Relaxed structures: Nb3Sn

In Nb3Sn, every Nb atom was replaced by Hf or W. Each began in the structure of Nb3Sn, and the atoms and the lattice relaxed within its symmetry.

Nb3Sn (Pm-3n), relaxed in WC (GPAW):
{"group": "Pm-3n", "cell": {"a": 5.261}, "sites": [["Nb", "6c", 0, 0.5, 0.25], ["Sn", "2a", 0, 0, 0]]}

Nb3Sn (Pm-3n), relaxed in rSCAN (GPAW):
{"group": "Pm-3n", "cell": {"a": 5.297}, "sites": [["Nb", "6c", 0, 0.5, 0.25], ["Sn", "2a", 0, 0, 0]]}

Nb3Sn (Pm-3n), relaxed in OFR2 (VASP):
{"group": "Pm-3n", "cell": {"a": 5.271}, "sites": [["Nb", "6c", 0, 0.5, 0.25], ["Sn", "2a", 0, 0, 0]]}

Hf3Sn (Pm-3n), relaxed in WC (GPAW):
{"group": "Pm-3n", "cell": {"a": 5.53}, "sites": [["Hf", "6c", 0, 0.5, 0.25], ["Sn", "2a", 0, 0, 0]]}

Hf3Sn (Pm-3n), relaxed in rSCAN (GPAW):
{"group": "Pm-3n", "cell": {"a": 5.572}, "sites": [["Hf", "6c", 0, 0.5, 0.25], ["Sn", "2a", 0, 0, 0]]}

Hf3Sn (Pm-3n), relaxed in OFR2 (VASP):
{"group": "Pm-3n", "cell": {"a": 5.525}, "sites": [["Hf", "6c", 0, 0.5, 0.25], ["Sn", "2a", 0, 0, 0]]}

Hf3Sn (Pm-3n), relaxed in HSE12s (VASP):
{"group": "Pm-3n", "cell": {"a": 5.556}, "sites": [["Hf", "6c", 0, 0.5, 0.25], ["Sn", "2a", 0, 0, 0]]}

Hf3Sn (Pm-3n), relaxed in HSE06 (VASP):
{"group": "Pm-3n", "cell": {"a": 5.562}, "sites": [["Hf", "6c", 0, 0.5, 0.25], ["Sn", "2a", 0, 0, 0]]}

W3Sn (Pm-3n), relaxed in OFR2 (VASP):
{"group": "Pm-3n", "cell": {"a": 5.095}, "sites": [["Sn", "2a", 0, 0, 0], ["W", "6c", 0, 0.5, 0.25]]}

Hf3Sn (Pm-3n), held on the lattice of Nb3Sn, relaxed in r2SCAN (VASP):
{"group": "Pm-3n", "cell": {"a": 5.303}, "sites": [["Hf", "6c", 0, 0.5, 0.25], ["Sn", "2a", 0, 0, 0]]}

Hf3Sn (Pm-3n), held on the lattice of Nb3Sn, relaxed in PBEsol (VASP):
{"group": "Pm-3n", "cell": {"a": 5.255}, "sites": [["Hf", "6c", 0, 0.5, 0.25], ["Sn", "2a", 0, 0, 0]]}

Hf3Sn (Pm-3n), held on the lattice of Nb3Sn, relaxed in OFR2 (VASP):
{"group": "Pm-3n", "cell": {"a": 5.271}, "sites": [["Hf", "6c", 0, 0.5, 0.25], ["Sn", "2a", 0, 0, 0]]}

Hf3Sn (Pm-3n), held on the lattice of Nb3Sn, relaxed in HSE06 (VASP):
{"group": "Pm-3n", "cell": {"a": 5.278}, "sites": [["Hf", "6c", 0, 0.5, 0.25], ["Sn", "2a", 0, 0, 0]]}
